Relaxed structures: Fe

In pure Fe, a fraction x of the Fe atoms was replaced by Mn. Every composition used one cell of 4 atoms, and the atoms and the lattice relaxed.

Mn3Fe (Pm-3m), relaxed in PBEsol (Quantum ESPRESSO):
{"group": "Pm-3m", "cell": {"a": 3.444}, "sites": [["Fe", "1b", 0.5, 0.5, 0.5], ["Mn", "3d", 0, 0, 0.5]]}
